Relaxed structures: Ga2Ti2O7

In Ga2Ti2O7, one Ga atom in 8 was replaced by Al, Zn or Cd. All runs used one cell of 44 atoms, in which the atoms and the lattice relaxed.

Zn substituting for Ga in Ga2Ti2O7 (P21/c), 1 in 8, spin-polarized, relaxed in HSE06:
44
Lattice="-4.3657 0.0074 -5.4858 6.0256 0.1202 -5.3204 -0.1094 -9.8284 0.1007" pbc="T T T"
Ti 0.765 -1.068 -9.968
O 0.881 -7.029 -9.862
O -0.175 0.06 -8.994
O 1.838 -2.018 -8.892
Ti 1.897 -6.131 -8.645
O -1.066 -2.812 -8.242
O 1.088 -4.738 -7.944
O 3.312 -7.04 -7.815
O 0.639 -7.411 -7.283
Ga 2.823 -1.787 -7.259
O 2.918 0.041 -7.253
Ti 0.014 -3.56 -6.951
Ti 1.86 -8.58 -6.351
Ga -0.827 -6.681 -6.202
O 1.46 -2.604 -6.192
Ga 4.347 -6.658 -6.095
O -0.836 -4.851 -6.11
O 4.418 -4.854 -6.046
O -1.194 -2.156 -5.728
O 0.74 -9.638 -5.492
O 3.889 -2.151 -5.471
O -4.361 -9.763 -5.375
O -2.212 -7.622 -5.271
O 2.958 -7.64 -5.175
Ti -0.07 -1.065 -4.681
Zn -2.662 -3.095 -4.626
O 0.08 -6.98 -4.468
O 2.147 -4.844 -4.529
Ga 2.473 -3.037 -4.535
O -3.244 -4.976 -4.371
O -1.135 -9.794 -3.628
O 1.097 -2.022 -3.619
Ga -1.275 -7.974 -3.525
Ti 1.312 -5.965 -3.501
Ga 3.838 -7.986 -3.447
O -1.801 -2.853 -2.783
O 2.555 -6.995 -2.464
O 0.38 -4.836 -2.509
Ga 1.928 -1.786 -1.868
O 1.863 -9.785 -1.786
O -0.324 -7.648 -1.805
Ti -0.714 -3.725 -1.593
Ti 0.957 -8.637 -0.844
O 0.593 -2.616 -0.819

Zn substituting for Ga in Ga2Ti2O7 (P21/c), 1 in 8, spin-polarized, relaxed in PBEsol (doubtful):
44
Lattice="-4.4834 0.0022 -5.5244 5.8565 0.0891 -5.0929 -0.0819 -9.7694 0.0682" pbc="T T T"
O 0.656 -7.009 -9.79
Ti 0.526 -1.198 -9.846
O -0.441 0.001 -8.95
Ga -0.7 -7.955 -8.785
Ti 1.894 -6.05 -8.749
O 1.536 -2.112 -8.641
O -1.211 -2.765 -8.251
O 0.97 -4.775 -7.873
O 3.087 -6.996 -7.574
O 0.345 -7.51 -7.156
Ga 2.636 -1.735 -7.095
O 2.57 -9.675 -7.032
Ti -0.032 -3.539 -7.011
Ti 1.637 -8.47 -6.156
Ga -1.02 -6.613 -6.113
O -0.899 -4.794 -6.106
O 1.278 -2.586 -6.01
Ga 4.131 -6.583 -5.896
O 4.223 -4.767 -5.882
O -1.382 -2.123 -5.721
O -4.428 -9.72 -5.446
O 3.725 -2.152 -5.394
O 0.65 -9.671 -5.281
O -2.371 -7.618 -5.166
O 2.754 -7.556 -4.934
O -3.091 -5.032 -4.658
Zn -2.785 -3.17 -4.652
O -0.027 -6.992 -4.455
Ti -0.235 -1.203 -4.539
O 2.101 -4.894 -4.421
Ga 2.334 -3.076 -4.414
O -1.158 -0.032 -3.599
Ga -1.371 -7.982 -3.472
Ti 1.225 -6.043 -3.43
O 0.945 -2.133 -3.431
O -1.818 -2.746 -2.907
O 0.339 -4.808 -2.494
O 2.406 -7.014 -2.27
O 1.847 -9.696 -1.794
O -0.344 -7.556 -1.839
Ga 1.925 -1.76 -1.766
Ti -0.733 -3.605 -1.663
Ti 0.958 -8.496 -0.853
O 0.502 -2.522 -0.716

Zn substituting for Ga in Ga2Ti2O7 (P21/c), 1 in 8, spin-polarized, relaxed in r2SCAN:
44
Lattice="-4.4211 0.0077 -5.4911 5.9663 0.1053 -5.2175 -0.0941 -9.7859 0.0882" pbc="T T T"
Ti 0.672 -1.121 -9.893
O 0.788 -7.041 -9.816
O -0.29 0.012 -8.932
O 1.72 -2.082 -8.769
Ti 1.892 -6.126 -8.666
O -1.127 -2.78 -8.244
O 1.047 -4.748 -7.918
O 3.218 -7.031 -7.674
O 0.533 -7.417 -7.234
Ga 2.77 -1.766 -7.188
O 2.832 0.058 -7.181
Ti -0.013 -3.517 -6.963
Ti 1.788 -8.519 -6.269
Ga -0.898 -6.642 -6.154
O -0.856 -4.813 -6.095
O 1.393 -2.583 -6.114
Ga 4.259 -6.622 -5.985
O 4.358 -4.818 -5.948
O -1.276 -2.14 -5.732
O -4.363 -9.726 -5.355
O 0.683 -9.621 -5.424
O 3.832 -2.152 -5.447
O -2.303 -7.546 -5.188
O 2.871 -7.594 -5.041
Zn -2.712 -3.12 -4.641
Ti -0.142 -1.108 -4.619
O 0.034 -6.976 -4.457
O -3.204 -4.979 -4.455
O 2.134 -4.854 -4.51
Ga 2.422 -3.044 -4.489
O -1.104 0.011 -3.673
Ga -1.313 -7.959 -3.487
Ti 1.296 -5.987 -3.479
O 1.045 -2.05 -3.544
Ga 3.813 -7.986 -3.344
O -1.8 -2.812 -2.849
O 0.387 -4.815 -2.497
O 2.509 -6.988 -2.364
O 1.869 -9.706 -1.79
O -0.346 -7.601 -1.808
Ga 1.929 -1.75 -1.832
Ti -0.717 -3.676 -1.617
Ti 0.955 -8.556 -0.83
O 0.57 -2.571 -0.781

Cd substituting for Ga in Ga2Ti2O7 (P21/c), 1 in 8, spin-polarized, relaxed in HSE06:
44
Lattice="-4.3913 0.016 -5.534 6.036 0.2502 -5.3484 -0.2264 -9.8432 0.2077" pbc="T T T"
Ti 0.8 -0.965 -10.076
O 0.698 -6.979 -9.805
O -0.204 0.145 -9.125
O 1.756 -1.926 -8.931
Ti 1.722 -6.119 -8.563
O -1.147 -2.778 -8.287
O 1.016 -4.638 -7.946
O 3.169 -6.99 -7.731
Ga 2.756 -1.694 -7.343
O 2.97 0.112 -7.283
O 0.517 -7.317 -7.214
Ti -0.026 -3.438 -6.992
Ti -3.549 -8.591 -6.25
Ti 1.795 -8.479 -6.328
O 1.464 -2.509 -6.229
Ga -0.947 -6.569 -6.142
O -0.916 -4.712 -6.081
Ga 4.233 -6.557 -5.992
O 4.352 -4.76 -5.973
O -1.13 -1.985 -5.873
O 3.936 -2.116 -5.463
O 0.667 -9.501 -5.442
O -4.414 -9.751 -5.255
O -2.318 -7.554 -5.231
O 2.815 -7.531 -5.102
Cd -2.516 -3.364 -4.753
Ti -0.024 -0.942 -4.778
Ga 2.477 -2.968 -4.561
O -3.362 -5.338 -4.457
O 2.026 -4.75 -4.509
O -0.079 -6.844 -4.365
O 1.099 -1.916 -3.681
O -1.24 -9.727 -3.607
Ga -1.379 -7.914 -3.444
Ga 3.682 -7.938 -3.372
Ti 1.227 -5.866 -3.443
O -1.857 -2.926 -2.712
O 2.468 -6.889 -2.385
O 0.336 -4.777 -2.382
Ga 1.882 -1.702 -1.912
O 1.728 -9.714 -1.725
O -0.458 -7.654 -1.689
Ti -0.812 -3.705 -1.453
O 0.547 -2.52 -0.839

Cd substituting for Ga in Ga2Ti2O7 (P21/c), 1 in 8, spin-polarized, relaxed in PBEsol:
44
Lattice="-4.4549 0.0104 -5.5319 5.939 0.2178 -5.1993 -0.197 -9.8277 0.1714" pbc="T T T"
Ti 0.643 -1.06 -9.944
O 0.628 -7.021 -9.755
O -0.353 0.109 -9.033
Ga -0.757 -7.918 -8.76
O 1.551 -2.012 -8.724
Ti 1.761 -6.07 -8.623
O -1.237 -2.753 -8.267
O 0.946 -4.664 -7.869
O 3.061 -7.002 -7.574
Ga 2.664 -1.667 -7.205
O 2.805 0.15 -7.194
O 0.366 -7.38 -7.141
Ti -0.051 -3.425 -7.009
Ti 1.684 -8.419 -6.214
Ga -1.049 -6.536 -6.077
O -0.952 -4.675 -6.053
O 1.331 -2.467 -6.087
Ga 4.126 -6.552 -5.87
O 4.273 -4.744 -5.845
O -1.274 -1.962 -5.839
O 3.807 -2.104 -5.416
O -4.444 -9.788 -5.299
O 0.627 -9.521 -5.305
O -2.321 -7.706 -5.189
O 2.708 -7.49 -4.935
Cd -2.589 -3.435 -4.765
Ti -0.112 -1.021 -4.686
O -3.213 -5.425 -4.594
O 2.018 -4.791 -4.483
Ga 2.374 -2.989 -4.476
O -0.132 -6.85 -4.354
O -1.276 -9.78 -3.513
O 0.98 -2.001 -3.548
Ga -1.406 -7.958 -3.414
Ti 1.21 -5.932 -3.427
O -1.87 -2.871 -2.785
O 0.338 -4.76 -2.403
O 2.399 -6.899 -2.27
O 1.707 -9.687 -1.79
Ga 1.872 -1.693 -1.835
O -0.445 -7.611 -1.722
Ti -0.811 -3.667 -1.516
O 0.496 -2.5 -0.76
Ti 0.844 -8.572 -0.742

Cd substituting for Ga in Ga2Ti2O7 (P21/c), 1 in 8, spin-polarized, relaxed in r2SCAN:
44
Lattice="-4.437 0.0164 -5.521 5.995 0.2562 -5.2536 -0.2309 -9.8131 0.2098" pbc="T T T"
Ti 0.701 -1 -9.962
O 0.634 -6.991 -9.741
O -0.31 0.125 -9.018
O 1.641 -1.972 -8.785
Ti 1.733 -6.077 -8.569
O -1.208 -2.744 -8.269
O 0.999 -4.615 -7.908
O 3.103 -6.941 -7.583
O 0.428 -7.311 -7.151
Ga 2.719 -1.66 -7.246
O 2.895 0.152 -7.213
Ti -0.04 -3.393 -6.993
Ti -3.649 -8.542 -6.194
Ti 1.717 -8.413 -6.22
Ga -1.008 -6.507 -6.086
O 1.389 -2.454 -6.134
O -0.93 -4.655 -6.038
Ga 4.142 -6.505 -5.871
O -1.221 -1.95 -5.857
O 4.346 -4.713 -5.849
O 3.857 -2.073 -5.434
O 0.607 -9.472 -5.338
O -4.461 -9.751 -5.204
O -2.382 -7.527 -5.14
O 2.724 -7.461 -4.949
Cd -2.575 -3.427 -4.758
Ti -0.09 -0.969 -4.717
O -3.27 -5.466 -4.579
O 2.022 -4.746 -4.52
Ga 2.416 -2.95 -4.507
O -0.124 -6.834 -4.346
O 1.03 -1.934 -3.589
O -1.322 -9.706 -3.548
Ti 1.238 -5.887 -3.45
Ga -1.402 -7.896 -3.38
Ga 3.682 -7.916 -3.246
O -1.873 -2.906 -2.757
O 0.348 -4.763 -2.402
O 2.439 -6.851 -2.285
Ga 1.883 -1.67 -1.856
O 1.689 -9.645 -1.705
O -0.491 -7.615 -1.67
Ti -0.802 -3.683 -1.489
O 0.528 -2.509 -0.796
